Relaxed structures: Co3NiCu4

One point defect at a time was put into Co3NiCu4: Co vacancy (next to 4 Co, 6 Cu and 2 Ni); Cu vacancy (next to 4 Co, 6 Cu and 2 Ni). The perfect cell has 32 atoms. Its lattice was held, and the atoms relaxed.

Co3NiCu4 (Amm2), spin-polarized, relaxed in r2SCAN:
{"group": "Amm2", "cell": {"a": 2.493, "b": 7.069, "c": 10.125}, "sites": [["Co", "2b", 0.5, 0, 0.8797], ["Co", "4d", 0, 0.2374, 0.9995], ["Cu", "2b", 0.5, 0, 0.3767], ["Cu", "2b", 0.5, 0, 0.6233], ["Cu", "4d", 0, 0.2497, 0.2492], ["Ni", "2b", 0.5, 0, 0.123]]}

Co3NiCu4 (Amm2), spin-polarized, relaxed in PBEsol:
{"group": "Amm2", "cell": {"a": 2.48, "b": 7.021, "c": 9.981}, "sites": [["Co", "2b", 0.5, 0, 0.882], ["Co", "4d", 0, 0.2387, 0.9985], ["Cu", "2b", 0.5, 0, 0.3773], ["Cu", "2b", 0.5, 0, 0.6235], ["Cu", "4d", 0, 0.2498, 0.7491], ["Ni", "2b", 0.5, 0, 0.122]]}

A neutral Co vacancy (next to 4 Co, 6 Cu and 2 Ni) in Co3NiCu4 (Amm2), 32-atom cell, spin-polarized, relaxed in r2SCAN:
31
Lattice="0 -7.0689 0 4.9865 -3.5345 5.0623 -4.9865 -3.5345 5.0623" pbc="T T T"
Co 0 -1.673 0.006
Cu -2.489 -5.298 2.543
Cu 2.489 -5.298 2.543
Cu -2.491 -1.783 2.537
Cu 2.491 -1.783 2.537
Cu 0 -8.836 2.552
Cu 0 -5.295 2.572
Cu -3.739 -7.075 3.803
Cu 3.739 -7.075 3.803
Cu -1.239 -7.048 3.828
Cu 1.239 -7.048 3.828
Ni -1.232 -3.563 3.842
Ni 1.232 -3.563 3.842
Ni -3.738 -3.528 3.81
Ni 3.738 -3.528 3.81
Co -2.476 -8.92 5.068
Co 0 -8.931 5.064
Co 2.476 -8.92 5.068
Co -2.496 -5.211 5.065
Co 2.496 -5.211 5.065
Co -3.743 -10.587 6.29
Co -1.246 -10.626 6.265
Co 1.246 -10.626 6.265
Co 3.743 -10.587 6.29
Cu -3.74 -7.074 6.317
Cu 3.74 -7.074 6.317
Cu -1.238 -7.049 6.296
Cu 1.238 -7.049 6.296
Cu 0 -8.831 7.583
Cu 0 -5.301 7.56
Co 0 -12.456 10.122

A neutral Co vacancy (next to 4 Co, 6 Cu and 2 Ni) in Co3NiCu4 (Amm2), 32-atom cell, spin-polarized, relaxed in PBEsol:
31
Lattice="0 -7.0208 0 4.9593 -3.5104 4.9906 -4.9593 -3.5104 4.9906" pbc="T T T"
Co 0 -5.343 0.01
Co 0 -1.661 0.018
Cu 0 -8.776 2.514
Cu -2.48 -5.274 2.51
Cu 0 -5.263 2.531
Cu 2.48 -5.274 2.51
Cu -2.48 -1.759 2.5
Cu 2.48 -1.759 2.5
Cu -3.72 -7.027 3.756
Cu -1.232 -7.007 3.772
Cu 1.232 -7.007 3.772
Cu 3.72 -7.027 3.756
Ni -3.715 -3.499 3.766
Ni -1.227 -3.532 3.784
Ni 1.227 -3.532 3.784
Ni 3.715 -3.499 3.766
Co -2.459 -8.861 5.006
Co 0 -8.857 4.998
Co 2.459 -8.861 5.006
Co -2.478 -5.182 5.006
Co 2.478 -5.182 5.006
Co -1.236 -10.554 6.158
Co 1.236 -10.554 6.158
Co -3.725 -10.518 6.179
Co 3.725 -10.518 6.179
Cu -3.718 -7.027 6.22
Cu -1.231 -7.002 6.203
Cu 1.231 -7.002 6.203
Cu 3.718 -7.027 6.22
Cu 0 -8.772 7.483
Cu 0 -5.26 7.456

A neutral Cu vacancy (next to 4 Co, 6 Cu and 2 Ni) in Co3NiCu4 (Amm2), 32-atom cell, spin-polarized, relaxed in r2SCAN:
31
Lattice="0 -7.0689 0 4.9865 -3.5345 5.0623 -4.9865 -3.5345 5.0623" pbc="T T T"
Co 0 -5.382 0.012
Co 0 -1.689 0.006
Co -1.213 -7.097 1.235
Co 1.213 -7.097 1.235
Cu -1.229 -3.501 1.27
Cu 1.229 -3.501 1.27
Cu -2.454 -8.836 2.543
Cu 2.454 -8.836 2.543
Cu -2.483 -5.3 2.539
Cu 0 -5.295 2.535
Cu 2.483 -5.3 2.539
Cu -3.733 -7.072 3.817
Cu -1.232 -7.091 3.792
Cu 1.232 -7.091 3.792
Cu 3.733 -7.072 3.817
Ni -3.737 -3.532 3.824
Ni -1.237 -3.522 3.814
Ni 1.237 -3.522 3.814
Ni 3.737 -3.532 3.824
Co 0 -8.912 5.016
Co 0 -5.225 5.046
Co -2.488 -8.929 5.071
Co 2.488 -8.929 5.071
Co -2.494 -5.208 5.077
Co 2.494 -5.208 5.077
Co -1.233 -10.606 6.283
Co 1.233 -10.606 6.283
Cu -1.254 -7.066 6.309
Cu 1.254 -7.066 6.309
Cu 0 -8.83 7.592
Cu 0 -5.309 7.6

A neutral Cu vacancy (next to 4 Co, 6 Cu and 2 Ni) in Co3NiCu4 (Amm2), 32-atom cell, spin-polarized, relaxed in PBEsol:
31
Lattice="0 -7.0208 0 4.9593 -3.5104 4.9906 -4.9593 -3.5104 4.9906" pbc="T T T"
Co 0 -5.339 0.024
Co 0 -1.67 0.038
Cu -1.222 -3.481 1.245
Cu 1.222 -3.481 1.245
Cu -2.438 -8.774 2.503
Cu 2.438 -8.774 2.503
Cu -2.47 -5.267 2.505
Cu 0 -5.267 2.505
Cu 2.47 -5.267 2.505
Cu -1.219 -7.055 3.737
Cu 1.219 -7.055 3.737
Cu -3.712 -7.024 3.764
Cu 3.712 -7.024 3.764
Ni -3.716 -3.506 3.771
Ni -1.227 -3.493 3.764
Ni 1.227 -3.493 3.764
Ni 3.716 -3.506 3.771
Co -2.477 -8.861 5.004
Co 0 -8.862 4.987
Co 2.477 -8.861 5.004
Co -2.483 -5.182 5.007
Co 0 -5.188 4.988
Co 2.483 -5.182 5.007
Co -3.735 -10.543 6.178
Co -1.239 -10.535 6.172
Co 1.239 -10.535 6.172
Co 3.735 -10.543 6.178
Cu -1.247 -7.019 6.209
Cu 1.247 -7.019 6.209
Cu 0 -12.286 7.492
Cu 0 -8.777 7.496
